Relaxed structures: KCO2H

In KCO2H, every C atom was replaced by Si or Ge. Each began in the structure of KCO2H, and the atoms and the lattice relaxed within its symmetry.

KCO2H (Cmcm), relaxed in PBEsol (our DFT code):
{"group": "Cmcm", "cell": {"a": 5.842, "b": 6.786, "c": 6.926}, "sites": [["C", "4c", 0, 0.3969, 0.25], ["H", "4c", 0, 0.438, 0.75], ["K", "4a", 0, 0, 0], ["O", "8g", 0.1922, 0.3115, 0.25]]}

KCO2H (Cmcm), relaxed in vdW-DF-cx (VASP):
{"group": "Cmcm", "cell": {"a": 5.918, "b": 6.81, "c": 6.898}, "sites": [["C", "4c", 0, 0.3989, 0.25], ["H", "4c", 0, 0.4368, 0.75], ["K", "4a", 0, 0, 0], ["O", "8g", 0.1909, 0.3129, 0.25]]}

KSiO2H (Cmcm), unstable to distortion according to a learned potential, relaxed in PBEsol (our DFT code) (doubtful):
{"group": "Cmcm", "cell": {"a": 6.468, "b": 10.17, "c": 7.518}, "sites": [["H", "4c", 0, 0.2692, 0.75], ["K", "4a", 0, 0, 0], ["O", "8g", 0.2198, 0.4787, 0.75], ["Si", "4c", 0, 0.417, 0.75]]}

KSiO2H (Cmcm), unstable to distortion according to a learned potential, relaxed in r2SCAN (our DFT code):
{"group": "Cmcm", "cell": {"a": 6.527, "b": 9.662, "c": 7.481}, "sites": [["H", "4c", 0, 0.2609, 0.75], ["K", "4a", 0, 0, 0], ["O", "8g", 0.2163, 0.48, 0.75], ["Si", "4c", 0, 0.4151, 0.75]]}

KGeO2H (Cmcm), relaxed in PBEsol (our DFT code):
{"group": "Cmcm", "cell": {"a": 6.64, "b": 9.144, "c": 7.521}, "sites": [["Ge", "4c", 0, 0.4429, 0.75], ["H", "4c", 0, 0.2732, 0.75], ["K", "4a", 0, 0, 0], ["O", "8g", 0.2264, 0.4748, 0.25]]}

KGeO2H (Cmcm), relaxed in r2SCAN (our DFT code):
{"group": "Cmcm", "cell": {"a": 6.695, "b": 9.086, "c": 7.495}, "sites": [["Ge", "4c", 0, 0.442, 0.75], ["H", "4c", 0, 0.2728, 0.75], ["K", "4a", 0, 0, 0], ["O", "8g", 0.2231, 0.4751, 0.25]]}

KSiO2H (Cmcm), held on the lattice of KCO2H, relaxed in PBEsol (our DFT code):
{"group": "Cmcm", "cell": {"a": 5.842, "b": 6.786, "c": 6.926}, "sites": [["H", "4c", 0, 0.3698, 0.75], ["K", "4a", 0, 0, 0], ["O", "8g", 0.235, 0.3051, 0.25], ["Si", "4c", 0, 0.4126, 0.25]]}

KSiO2H (Cmcm), held on the lattice of KCO2H, relaxed in vdW-DF-cx (VASP):
{"group": "Cmcm", "cell": {"a": 5.919, "b": 6.809, "c": 6.898}, "sites": [["H", "4c", 0, 0.3711, 0.75], ["K", "4a", 0, 0, 0], ["O", "8g", 0.2327, 0.3054, 0.25], ["Si", "4c", 0, 0.4131, 0.25]]}

KSiO2H (Cmcm), held on the lattice of KCO2H, relaxed in r2SCAN (our DFT code):
{"group": "Cmcm", "cell": {"a": 5.894, "b": 6.75, "c": 6.879}, "sites": [["H", "4c", 0, 0.3734, 0.75], ["K", "4a", 0, 0, 0], ["O", "8g", 0.2314, 0.3055, 0.25], ["Si", "4c", 0, 0.412, 0.25]]}
